Computed properties of PdGa2F5 (P4/mmm)

This crystal was derived from PdTl2F5 (P4/mmm) by replacing Tl by Ga.

r2SCAN: meta-GGA DFT (VASP), gave the structure
PBEsol: plane-wave DFT (Quantum ESPRESSO), relaxed for itself
SevenNet-l3i5: machine-learned potential, relaxed for itself

Computing times, on virtual CPUs of a shared Intel Xeon server
Method | k-points | One run
r2SCAN (VASP) | 6×6×8 | not given
r2SCAN (GPAW) | 6×6×8 | 5.3 min on 6 CPUs
PBEsol (Quantum ESPRESSO) | 6×6×8 | not given
OFR2 (VASP) | 6×6×8 | not given
SevenNet-l3i5 | n/a | under 1 s on 1 CPU
PBEsol+DMFT (w2dynamics) | 8×6×6 | not given
One run is the wall time to compute the 8-atom cell from scratch, at fixed geometry with those k-points, plus any analysis of its bands, orbitals and charges, which differs between methods. DMFT's k-points and times are for primitive cells, which can have fewer atoms, and one run covers its bands and all the iterations of its loop.

A machine-learned potential finds that this structure, once disturbed, distorts and gains at least 40 meV per atom. The density of states is a broadened average over interpolated bands, and can be 20% or more from the value at the Fermi level itself.

Property | r2SCAN | PBEsol | SevenNet-l3i5
Formation energy (eV/atom) | −1.464 | −1.308 | −1.388
Volume per atom (Å³) | 17.05 | 16.75 | 16.97
Density of states at E_F (states/eV per atom) | 0.07 | 0.07 | n/a

It has no band gap in r2SCAN, and the states at the Fermi level are mainly Pd d and F p. The hybrid HSE06 in the program VASP has no result, as it failed a test of convergence. Dynamical mean-field theory (PBEsol+DMFT in w2dynamics; U = 5.2 eV and J = 0.7 eV on Pd d; a static U of 12 eV on F p) describes the paramagnet at 600 K. Such results depend on U and J, and a gap is typically 0.6 eV off. The paramagnet is an insulator, whose states are 9% Pd d just below the gap and 72% just above. It has a gap of about 0.5 eV and unscreened d moments of up to 0.8 μB.

At 0 K, SevenNet-l3i5 finds it unstable, with imaginary vibration at the zone centre (down to 159i cm⁻¹).

data_PdGa2F5
_symmetry_space_group_name_H-M 'P4/mmm'
_symmetry_Int_Tables_number 123
_cell_length_a 5.717
_cell_length_b 5.717
_cell_length_c 4.173
_cell_angle_alpha 90
_cell_angle_beta 90
_cell_angle_gamma 90
loop_
_atom_site_label
_atom_site_fract_x
_atom_site_fract_y
_atom_site_fract_z
F1 0 0 0.5
F2 0.2423 0.2423 0
Pd1 0 0 0
Ga1 0 0.5 0.5